Relaxed structures: SiO2

In SiO2, every Si atom was replaced by C, Ge or Sn. Each began in the structure of SiO2, and the atoms and the lattice relaxed within its symmetry.

CO2 (Fddd), unstable to distortion according to a learned potential, relaxed in PBEsol (VASP):
{"group": "Fddd", "origin": 2, "cell": {"a": 3.913, "b": 8.109, "c": 12.302}, "sites": [["C", "16g", 0.125, 0.125, 0.4384], ["O", "16d", 0, 0, 0.5], ["O", "16f", 0.125, 0.2962, 0.125]]}

GeO2 (Fddd), unstable to distortion according to a learned potential, relaxed in PBEsol (VASP):
{"group": "Fddd", "origin": 2, "cell": {"a": 5.023, "b": 10.165, "c": 15.555}, "sites": [["Ge", "16g", 0.125, 0.125, 0.4373], ["O", "16d", 0, 0, 0.5], ["O", "16f", 0.125, 0.302, 0.125]]}
